Relaxed structures from a DFT study of S on F's site in YOF (R-3m)

They can include metastable forms and reference structures, such as a clean host or a free molecule. Learned potentials proposed many of the starting structures, and made any amorphous part.

A periodic cell (F21O22SY22, charge +4, net moment 1 μB), relaxed in DD-RSH-CAM:
66
Lattice="7.5924 -6.5752 0 -7.5924 -2.1917 6.2998 -1.8981 -7.6711 -6.2998" pbc="T T T"
F 0.013 -8.846 -5.691
Y 3.801 -13.146 -4.557
Y -1.835 -9.763 -4.599
Y 1.812 -9.934 -4.516
O -1.869 -7.619 -4.059
O -0.054 -11.006 -3.978
O 3.745 -10.95 -4
O 1.789 -7.8 -3.997
O 0.014 -6.525 -2.359
O 0.016 -13.203 -2.277
O -5.662 -9.845 -2.281
O -1.884 -9.794 -2.323
O 5.653 -9.849 -2.335
O -3.787 -6.56 -2.313
O 3.615 -6.586 -2.315
O 1.792 -9.885 -2.231
Y -1.882 -7.619 -1.871
Y -0.004 -4.344 -1.875
Y -0.067 -10.989 -1.759
Y 3.736 -10.938 -1.776
Y -5.638 -7.65 -1.757
Y -3.77 -10.79 -1.737
Y 1.794 -7.716 -1.696
Y 5.7 -7.699 -1.736
Y -1.686 -14.338 -1.587
F -2.079 -12.142 -0.898
F 0.043 -2.184 -0.882
F -1.847 -5.503 -0.761
F 1.878 -12.096 -0.684
F 3.8 -8.806 -0.673
F -7.473 -8.727 -0.615
F -3.689 -8.741 -0.613
F 1.791 -5.529 -0.59
F -0.252 -8.516 -0.487
F 0.077 -4.184 0.541
F -3.832 -11.018 0.646
F -0.055 -10.923 0.625
F 5.731 -7.662 0.632
F -1.89 -14.213 0.663
F 1.906 -7.709 0.743
F -3.768 -4.507 0.764
F 3.72 -4.425 0.789
F -5.516 -7.603 0.923
Y -1.672 -5.067 1.364
Y -5.849 -5.399 1.609
Y -1.961 -12.058 1.735
Y -3.971 -9.084 1.703
Y -7.579 -8.747 1.726
Y 3.797 -8.717 1.73
O -2.854 -7.026 1.748
Y 0.083 -8.796 1.78
Y 1.908 -5.515 1.793
O -7.644 -6.516 2.215
O -0.081 -6.481 2.178
O 1.907 -9.888 2.287
O -1.924 -9.806 2.268
O 3.815 -6.582 2.308
O -1.843 -3.2 2.317
S -2.137 -7.184 3.072
O -2.118 -5.776 3.668
O -5.566 -5.628 3.84
O 0.113 -8.742 4.035
Y -5.623 -3.35 4.538
Y -4.043 -6.71 4.923
F -3.711 -4.514 5.529
F -1.944 -7.584 5.632

A periodic cell (F21O22SY22, charge +3), relaxed in DD-RSH-CAM:
66
Lattice="7.5924 -6.5752 0 -7.5924 -2.1917 6.2998 -1.8981 -7.6711 -6.2998" pbc="T T T"
F -0.004 -8.715 -5.655
Y 3.811 -13.161 -4.568
Y 1.873 -9.893 -4.554
Y -1.838 -9.732 -4.621
O 3.746 -10.996 -3.984
O 0.009 -10.941 -4.048
O 1.878 -7.752 -3.986
O -1.863 -7.612 -4.033
O -0.17 -13.213 -2.472
O -1.86 -9.834 -2.377
O -5.696 -9.784 -2.276
O -3.817 -6.616 -2.306
O 0.044 -6.572 -2.324
O 5.679 -10.003 -2.204
O 1.837 -9.869 -2.242
Y -0.062 -10.982 -1.802
Y 3.733 -11.01 -1.755
Y 5.705 -7.787 -1.761
Y -5.771 -7.625 -1.798
Y -1.876 -7.643 -1.838
Y 0.074 -4.413 -1.801
Y -3.765 -10.821 -1.74
Y 1.899 -7.675 -1.74
F 1.827 -12.154 -0.757
F 0.094 -2.25 -0.789
F -5.766 -12.071 -0.711
F -1.86 -12.045 -0.658
F -7.576 -8.675 -0.687
F 1.946 -5.476 -0.699
F 3.74 -8.723 -0.633
F -1.892 -5.67 -0.562
F -3.464 -8.717 -0.503
F -0.224 -8.685 -0.536
F -3.877 -11.046 0.63
F 0.11 -11.018 0.633
F 5.76 -7.569 0.558
F -1.887 -14.27 0.659
F -3.854 -4.429 0.694
F 0.034 -4.394 0.728
F 3.771 -4.357 0.665
F -5.528 -7.677 0.806
F 1.726 -7.598 0.853
Y 1.997 -5.382 1.636
Y -1.909 -4.953 1.592
Y -1.929 -12.218 1.746
Y -3.841 -9.084 1.698
Y 0.051 -9.052 1.698
Y -7.547 -8.778 1.71
Y 3.729 -8.636 1.725
Y -5.763 -5.501 1.657
O -0.664 -6.779 2.116
O -3.232 -6.73 2.167
O -1.92 -2.97 2.225
O -1.876 -10.169 2.256
O 1.936 -9.918 2.293
O -7.577 -6.592 2.267
O 3.787 -6.511 2.255
S -1.944 -7.488 2.751
O -5.548 -5.592 3.844
O -3.788 -8.786 3.94
O 0.009 -8.755 3.948
O -1.871 -5.198 3.919
Y -5.651 -3.299 4.543
Y -3.711 -6.52 4.651
Y -0.074 -6.543 4.665
F -1.912 -7.518 5.686

A periodic cell (F21O22SY22, charge +2, net moment 1 μB), relaxed in DD-RSH-CAM:
66
Lattice="7.5924 -6.5752 0 -7.5924 -2.1917 6.2998 -1.8981 -7.6711 -6.2998" pbc="T T T"
F 0.041 -8.761 -5.618
Y 3.794 -13.126 -4.575
Y 1.934 -9.852 -4.559
Y -1.875 -9.847 -4.598
O -1.89 -7.653 -4.091
O 3.822 -10.963 -4.025
O 0.043 -10.946 -4.038
O 1.874 -7.686 -3.951
O -0.185 -13.243 -2.462
O 1.939 -9.901 -2.344
O -1.858 -9.847 -2.348
O 5.678 -9.803 -2.3
O -3.803 -6.58 -2.33
O -0.015 -6.612 -2.275
O -5.649 -9.773 -2.202
Y -1.919 -7.664 -1.932
Y 0.011 -10.968 -1.802
Y 3.797 -10.951 -1.758
Y -5.739 -7.624 -1.754
Y -3.745 -10.879 -1.674
Y 1.881 -7.725 -1.708
Y 5.697 -7.652 -1.712
Y -0.027 -4.397 -1.723
F 1.799 -12.118 -0.759
F -5.642 -12.057 -0.709
F 0.213 -8.966 -0.702
F -1.913 -5.369 -0.73
F -0.005 -2.21 -0.651
F -1.85 -12 -0.649
F -7.59 -8.696 -0.632
F 3.739 -8.742 -0.619
F 1.862 -5.519 -0.642
F -3.548 -8.683 -0.546
F -1.906 -14.211 0.678
F -3.811 -10.924 0.724
F -5.656 -7.698 0.725
F 5.676 -7.621 0.664
F -3.866 -4.393 0.662
F 3.799 -4.379 0.673
F 0.068 -11.063 0.798
S -1.577 -7.531 0.816
F 1.819 -7.663 0.907
F -0.051 -4.439 0.873
Y 1.993 -5.388 1.649
Y -7.566 -8.767 1.749
Y -1.906 -12.057 1.765
Y 0.224 -9.106 1.815
Y -3.897 -8.807 1.845
Y 3.802 -8.659 1.775
O -0.557 -6.888 1.818
Y -5.695 -5.572 1.807
Y -2.127 -5.174 1.813
O -1.876 -9.828 2.303
O -7.611 -6.616 2.348
O 3.796 -6.503 2.296
O -1.941 -3.12 2.339
O 2.072 -9.976 2.401
O -3.826 -6.554 2.382
O 0.088 -8.731 3.996
O -1.814 -5.412 3.984
O -3.807 -8.778 4.052
O -5.712 -5.514 4.077
Y -3.796 -6.569 4.585
Y -5.616 -3.306 4.647
Y -0.022 -6.578 4.732
F -1.891 -7.636 5.593

A periodic cell (F21O22SY22, charge +1), relaxed in DD-RSH-CAM:
66
Lattice="7.5924 -6.5752 0 -7.5924 -2.1917 6.2998 -1.8981 -7.6711 -6.2998" pbc="T T T"
F 0.027 -8.763 -5.596
Y 3.772 -13.147 -4.579
Y 1.919 -9.86 -4.567
Y -1.898 -9.838 -4.585
O -1.89 -7.645 -4.069
O -0.002 -10.973 -4.048
O 3.802 -10.986 -4.035
O 1.923 -7.672 -3.986
O -0.176 -13.235 -2.425
O 1.925 -9.905 -2.367
O -1.881 -9.836 -2.349
O 5.673 -9.845 -2.304
O -3.837 -6.622 -2.346
O 0.012 -6.608 -2.317
O -5.655 -9.775 -2.186
Y -1.888 -7.639 -1.873
Y -0.008 -10.968 -1.809
Y 3.784 -10.977 -1.774
Y -5.767 -7.618 -1.76
Y -3.748 -10.863 -1.658
Y 1.877 -7.73 -1.735
Y 5.678 -7.706 -1.709
Y -0.053 -4.415 -1.72
F -1.987 -5.366 -0.87
F 1.815 -12.095 -0.76
F 0.144 -8.974 -0.798
F -5.682 -12.053 -0.683
F -1.854 -12 -0.669
F 3.757 -8.772 -0.655
F -7.606 -8.722 -0.65
F -0.017 -2.197 -0.65
F 1.847 -5.537 -0.646
F -3.49 -8.668 -0.509
F -1.921 -14.225 0.641
F -3.799 -10.943 0.702
F -5.647 -7.682 0.69
F 5.658 -7.629 0.679
F -3.852 -4.382 0.687
F 3.762 -4.398 0.673
F 0.067 -11.047 0.783
F 1.841 -7.742 0.814
F -0.109 -4.384 0.771
S -1.328 -7.347 0.876
Y -7.55 -8.77 1.734
Y 1.888 -5.452 1.658
Y -1.91 -12.09 1.758
Y -3.764 -8.775 1.829
Y 3.77 -8.679 1.777
Y -5.703 -5.564 1.808
Y 0.145 -9.107 1.865
Y -2.127 -5.187 1.871
O -0.274 -6.715 2.032
O -1.877 -9.942 2.347
O -7.605 -6.618 2.326
O 3.744 -6.529 2.281
O 2.043 -9.969 2.418
O -3.846 -6.54 2.388
O -1.953 -3.112 2.355
O -3.795 -8.776 4.048
O 0.054 -8.779 4.038
O -1.876 -5.395 4.037
O -5.733 -5.518 4.087
Y -3.825 -6.583 4.605
Y -0.058 -6.597 4.658
Y -5.635 -3.313 4.655
F -1.908 -7.646 5.591

A periodic cell (F21O22SY22, net moment 1 μB), relaxed in DD-RSH-CAM:
66
Lattice="7.5924 -6.5752 0 -7.5924 -2.1917 6.2998 -1.8981 -7.6711 -6.2998" pbc="T T T"
F 0.01 -8.788 -5.638
Y 3.765 -13.125 -4.615
Y -1.887 -9.89 -4.603
Y 1.904 -9.875 -4.563
O 3.827 -10.949 -4.053
O -1.919 -7.668 -4.141
O 0.008 -10.957 -4.018
O 1.804 -7.703 -3.97
O 1.957 -9.907 -2.35
O -1.878 -9.845 -2.358
O 5.687 -9.779 -2.353
O -3.796 -6.558 -2.381
O 0.027 -13.119 -2.264
O -0.036 -6.572 -2.348
O 3.756 -6.593 -2.254
Y -1.922 -7.67 -1.944
Y 3.819 -10.957 -1.769
Y -5.687 -7.667 -1.77
Y -3.796 -10.901 -1.726
Y 0.029 -10.934 -1.747
Y 1.855 -7.709 -1.717
Y 5.689 -7.64 -1.708
Y -0.037 -4.387 -1.748
F -3.965 -8.814 -0.867
F 0.196 -8.869 -0.817
F -1.908 -5.423 -0.767
F 1.942 -12.055 -0.667
F -5.676 -12.047 -0.682
F -1.894 -11.988 -0.686
F 3.775 -8.792 -0.689
F -7.571 -8.747 -0.676
F 1.85 -5.503 -0.67
F -0.043 -2.206 -0.669
F -1.889 -14.194 0.661
F -3.822 -10.897 0.732
F 0.025 -10.934 0.737
S -1.896 -7.868 0.667
F -5.706 -7.677 0.734
F 1.912 -7.687 0.737
F 5.65 -7.674 0.653
F -3.753 -4.396 0.725
F -0.032 -4.395 0.721
F 3.788 -4.381 0.683
Y -1.893 -12.02 1.702
Y 3.822 -8.773 1.743
Y -7.617 -8.744 1.702
Y -5.699 -5.477 1.765
Y 1.898 -5.465 1.764
Y -1.906 -5.439 1.849
Y -3.987 -8.752 1.859
Y 0.19 -8.756 1.861
O 1.97 -9.909 2.337
O -1.898 -9.759 2.266
O -7.612 -6.565 2.293
O 3.793 -6.569 2.284
O -1.888 -3.254 2.322
O -3.878 -6.535 2.409
O 0.079 -6.53 2.401
O -1.899 -5.454 4.045
O -3.839 -2.204 3.973
O 0.038 -8.779 4.055
O -5.739 -5.479 4.063
Y -3.83 -6.558 4.597
Y 0.027 -6.539 4.591
Y -5.663 -3.308 4.607
F -1.901 -7.66 5.599

A periodic cell (F21O22SY22, charge -1), relaxed in DD-RSH-CAM:
66
Lattice="7.5924 -6.5752 0 -7.5924 -2.1917 6.2998 -1.8981 -7.6711 -6.2998" pbc="T T T"
F 0.023 -8.794 -5.644
Y 3.779 -13.141 -4.615
Y -1.893 -9.886 -4.601
Y 1.913 -9.874 -4.566
O -1.896 -7.67 -4.171
O 0.01 -10.962 -4.017
O 3.821 -10.965 -4.048
O 1.851 -7.706 -3.985
O -1.878 -9.86 -2.366
O 1.954 -9.908 -2.356
O -3.792 -6.573 -2.381
O -0.009 -6.574 -2.36
O 0.038 -13.129 -2.262
O 5.691 -9.842 -2.326
O 3.771 -6.585 -2.235
Y -1.9 -7.676 -1.944
Y 3.825 -10.972 -1.766
Y 0.028 -10.943 -1.751
Y -5.676 -7.676 -1.759
Y -3.797 -10.918 -1.739
Y 1.87 -7.706 -1.735
Y 5.686 -7.687 -1.713
Y -0.031 -4.396 -1.745
F -3.958 -8.849 -0.865
F 0.18 -8.875 -0.84
F -1.9 -5.28 -0.813
F 1.937 -12.058 -0.674
F -5.674 -12.045 -0.681
F -1.891 -12.004 -0.701
F -7.562 -8.752 -0.676
F 3.768 -8.8 -0.688
F 1.86 -5.504 -0.668
F -0.039 -2.21 -0.664
S -1.897 -7.669 0.582
F -1.876 -14.204 0.666
F -3.792 -10.925 0.716
F 0.001 -10.949 0.709
F -5.672 -7.681 0.718
F 1.883 -7.691 0.729
F 5.642 -7.679 0.674
F -3.781 -4.391 0.73
F -0.013 -4.391 0.728
F 3.786 -4.386 0.69
Y -1.886 -12.023 1.745
Y -7.573 -8.751 1.698
Y 3.777 -8.777 1.742
Y -3.833 -8.785 1.843
Y 0.035 -8.789 1.844
Y -5.686 -5.487 1.768
Y 1.885 -5.488 1.769
Y -1.908 -5.43 1.836
O 1.918 -9.908 2.326
O -7.587 -6.572 2.294
O 3.789 -6.576 2.287
O -1.902 -3.226 2.319
O -1.897 -9.91 2.408
O -3.87 -6.537 2.427
O 0.069 -6.531 2.421
O -3.854 -2.212 3.966
O 0.018 -8.768 4.073
O -5.732 -5.472 4.065
O -1.9 -5.458 4.057
Y -3.823 -6.566 4.597
Y 0.02 -6.546 4.595
Y -5.689 -3.3 4.58
F -1.9 -7.658 5.619

A periodic cell (F21O22SY22, charge +4, atomic moments summing to 0.8 μB), relaxed in r2SCAN:
66
Lattice="7.5924 -6.5752 0 -7.5924 -2.1917 6.2998 -1.8981 -7.6711 -6.2998" pbc="T T T"
F 0.096 -8.83 -5.684
Y 3.809 -13.143 -4.572
Y 1.884 -9.851 -4.574
Y -1.86 -9.829 -4.623
O 3.761 -10.937 -4.055
O -1.858 -7.682 -4.064
O 0.001 -10.968 -4.036
O 1.897 -7.699 -3.954
O -0.13 -13.25 -2.396
O -1.882 -9.86 -2.35
O 1.82 -9.864 -2.287
O 5.636 -9.828 -2.28
O -3.791 -6.572 -2.34
O 0.011 -6.571 -2.28
O -5.637 -9.776 -2.239
Y -1.876 -7.661 -1.859
Y -0.048 -10.981 -1.793
Y 3.712 -10.938 -1.82
Y -5.664 -7.62 -1.751
Y -0.032 -4.376 -1.772
Y -3.752 -10.779 -1.693
Y 1.86 -7.696 -1.694
Y 5.684 -7.68 -1.708
Y -1.659 -14.347 -1.348
F 1.818 -12.114 -0.752
F -1.954 -5.535 -0.756
F -2.021 -12.125 -0.717
F 3.732 -8.668 -0.651
F 1.861 -5.497 -0.655
F 0.009 -2.213 -0.707
F -7.484 -8.784 -0.582
F -3.559 -8.656 -0.56
F -0.136 -8.748 -0.595
F -3.937 -4.263 0.519
F -0.015 -11.074 0.628
F 3.761 -4.365 0.643
F -3.836 -10.906 0.678
F -5.649 -7.705 0.713
F 5.699 -7.635 0.65
F -0.045 -4.468 0.749
F -1.846 -14.237 0.815
F 1.747 -7.616 0.874
Y -2.138 -5.073 1.373
Y 0.171 -9.102 1.658
Y 3.776 -8.64 1.748
O -0.848 -6.991 1.71
Y -5.713 -5.564 1.694
Y 1.983 -5.399 1.673
Y -1.941 -12.041 1.759
Y -7.539 -8.777 1.79
Y -3.878 -8.831 1.773
O -3.713 -6.508 2.164
O 2.024 -9.978 2.301
O -1.866 -9.798 2.258
O -7.609 -6.561 2.302
O 3.795 -6.495 2.274
O -1.947 -3.192 2.308
S -1.592 -7.179 3.057
O -1.643 -5.723 3.666
O -3.841 -8.762 4.032
O 0.177 -8.756 3.978
O -5.691 -5.552 3.996
Y -3.958 -6.65 4.639
Y -5.584 -3.348 4.566
F -3.576 -4.491 5.405
F -1.857 -7.561 5.625

A periodic cell (F21O22SY22, atomic moments summing to 0.8 μB), relaxed in r2SCAN:
66
Lattice="7.5924 -6.5752 0 -7.5924 -2.1917 6.2998 -1.8981 -7.6711 -6.2998" pbc="T T T"
F 0.016 -8.783 -5.626
Y 3.763 -13.14 -4.622
Y -1.894 -9.868 -4.605
Y 1.902 -9.874 -4.577
O 3.803 -10.97 -4.058
O -1.903 -7.656 -4.148
O -0.008 -10.976 -4.039
O 1.878 -7.694 -3.997
O 1.931 -9.908 -2.355
O -3.816 -6.581 -2.369
O -0.05 -13.181 -2.322
O -5.704 -9.839 -2.266
O -1.881 -9.842 -2.342
O 5.678 -9.845 -2.319
O -0.004 -6.589 -2.339
Y -1.907 -7.649 -1.933
Y 0.008 -10.965 -1.767
Y 3.801 -10.967 -1.768
Y -3.781 -10.889 -1.691
Y -5.703 -7.66 -1.747
Y 1.867 -7.715 -1.726
Y 5.678 -7.699 -1.711
Y -0.039 -4.398 -1.731
F 0.165 -8.905 -0.791
F -1.935 -5.327 -0.826
F 1.89 -12.077 -0.693
F -5.682 -12.044 -0.672
F -1.885 -12.002 -0.691
F 3.765 -8.791 -0.677
F -7.584 -8.747 -0.672
F -3.797 -8.742 -0.713
F 1.844 -5.515 -0.662
F -0.03 -2.208 -0.663
F -1.898 -14.218 0.64
F 0.02 -10.983 0.718
F -3.791 -10.922 0.698
F -5.667 -7.684 0.704
F 1.872 -7.715 0.734
F 5.652 -7.668 0.668
S -1.734 -7.581 0.651
F -3.804 -4.384 0.702
F -0.064 -4.39 0.725
F 3.766 -4.398 0.674
Y -1.904 -12.057 1.731
Y -7.57 -8.756 1.694
Y 3.78 -8.738 1.744
Y 1.861 -5.493 1.712
Y 0.08 -8.926 1.843
Y -3.822 -8.786 1.83
Y -5.698 -5.512 1.764
Y -2.001 -5.323 1.848
O -7.599 -6.587 2.292
O -0.063 -6.605 2.287
O 3.765 -6.563 2.276
O -1.917 -3.181 2.332
O -1.897 -9.919 2.366
O 1.973 -9.925 2.353
O -3.861 -6.544 2.393
O -3.818 -8.778 4.055
O 0.03 -8.79 4.06
O -5.731 -5.485 4.071
O -1.907 -5.425 4.056
Y -3.832 -6.57 4.603
Y -0.026 -6.578 4.59
Y -5.666 -3.307 4.618
F -1.912 -7.66 5.595
